Relaxed structures: Co2AgCu

One point defect at a time was put into Co2AgCu: Co vacancy; Ag vacancy. The perfect cell has 36 atoms. Its lattice was held, and the atoms relaxed.

Co2AgCu (I4/mmm), spin-polarized, relaxed in r2SCAN+rVV10:
{"group": "I4/mmm", "cell": {"a": 3.561, "c": 7.97}, "sites": [["Ag", "2b", 0, 0, 0.5], ["Co", "4d", 0, 0.5, 0.25], ["Cu", "2a", 0, 0, 0]]}

A neutral Co vacancy in Co2AgCu (I4/mmm), 36-atom cell, spin-polarized, relaxed in r2SCAN:
{"group": "I-4m2", "cell": {"a": 10.726, "c": 8.017}, "sites": [["Ag", "2d", 0, 0.5, 0.75], ["Ag", "8h", 0.1666, 0.3334, 0.25], ["Ag", "8i", 0, 0.1623, 0.7602], ["Co", "2b", 0, 0, 0.5], ["Co", "8g", 0.1629, 0.1629, 0.5], ["Co", "8g", 0.1722, 0.1722, 0], ["Co", "8i", 0, 0.3323, 0.5021], ["Co", "8i", 0, 0.3331, 0.0003], ["Cu", "2c", 0, 0.5, 0.25], ["Cu", "8h", 0.1668, 0.3332, 0.75], ["Cu", "8i", 0, 0.1694, 0.2504]]}

A neutral Co vacancy in Co2AgCu (I4/mmm), 36-atom cell, spin-polarized, relaxed in PBEsol:
{"group": "I-4m2", "cell": {"a": 10.675, "c": 7.773}, "sites": [["Ag", "2d", 0, 0.5, 0.75], ["Ag", "8h", 0.1659, 0.3341, 0.25], ["Ag", "8i", 0, 0.1619, 0.76], ["Co", "2b", 0, 0, 0.5], ["Co", "8g", 0.1654, 0.1654, 0.5], ["Co", "8g", 0.1736, 0.1736, 0], ["Co", "8i", 0, 0.3324, 0.5026], ["Co", "8i", 0, 0.3328, 0.9998], ["Cu", "2c", 0, 0.5, 0.25], ["Cu", "8h", 0.1667, 0.3333, 0.75], ["Cu", "8i", 0, 0.1689, 0.2497]]}

A neutral Co vacancy in Co2AgCu (I4/mmm), 36-atom cell, spin-polarized, relaxed in r2SCAN+rVV10:
{"group": "I-4m2", "cell": {"a": 10.684, "c": 7.97}, "sites": [["Ag", "2d", 0, 0.5, 0.75], ["Ag", "8h", 0.1665, 0.3335, 0.25], ["Ag", "8i", 0, 0.1622, 0.7601], ["Co", "2b", 0, 0, 0.5], ["Co", "8g", 0.1631, 0.1631, 0.5], ["Co", "8g", 0.1719, 0.1719, 0], ["Co", "8i", 0, 0.3321, 0.5021], ["Co", "8i", 0, 0.3331, 0.0002], ["Cu", "2c", 0, 0.5, 0.25], ["Cu", "8h", 0.1667, 0.3333, 0.75], ["Cu", "8i", 0, 0.1693, 0.2499]]}

A neutral Ag vacancy in Co2AgCu (I4/mmm), 36-atom cell, spin-polarized, relaxed in r2SCAN:
{"group": "I4/mmm", "cell": {"a": 10.726, "c": 8.017}, "sites": [["Ag", "8h", 0.1723, 0.1723, 0.5], ["Ag", "8i", 0, 0.3316, 0], ["Co", "4d", 0, 0.5, 0.25], ["Co", "16k", 0.1662, 0.3338, 0.25], ["Co", "16n", 0, 0.1628, 0.252], ["Cu", "2b", 0, 0, 0.5], ["Cu", "8h", 0.1481, 0.1481, 0], ["Cu", "8j", 0, 0.3337, 0.5]]}

A neutral Ag vacancy in Co2AgCu (I4/mmm), 36-atom cell, spin-polarized, relaxed in PBEsol:
{"group": "I4/mmm", "cell": {"a": 10.675, "c": 7.773}, "sites": [["Ag", "8h", 0.1697, 0.1697, 0.5], ["Ag", "8i", 0, 0.3318, 0], ["Co", "4d", 0, 0.5, 0.25], ["Co", "16k", 0.1672, 0.3328, 0.25], ["Co", "16n", 0, 0.1596, 0.2477], ["Cu", "2b", 0, 0, 0.5], ["Cu", "8h", 0.1541, 0.1541, 0], ["Cu", "8j", 0, 0.3333, 0.5]]}

A neutral Ag vacancy in Co2AgCu (I4/mmm), 36-atom cell, spin-polarized, relaxed in r2SCAN+rVV10:
{"group": "I4/mmm", "cell": {"a": 10.684, "c": 7.97}, "sites": [["Ag", "8h", 0.1722, 0.1722, 0.5], ["Ag", "8i", 0, 0.3318, 0], ["Co", "4d", 0, 0.5, 0.25], ["Co", "16k", 0.1663, 0.3337, 0.25], ["Co", "16n", 0, 0.1627, 0.2517], ["Cu", "2b", 0, 0, 0.5], ["Cu", "8h", 0.1483, 0.1483, 0], ["Cu", "8j", 0, 0.3336, 0.5]]}
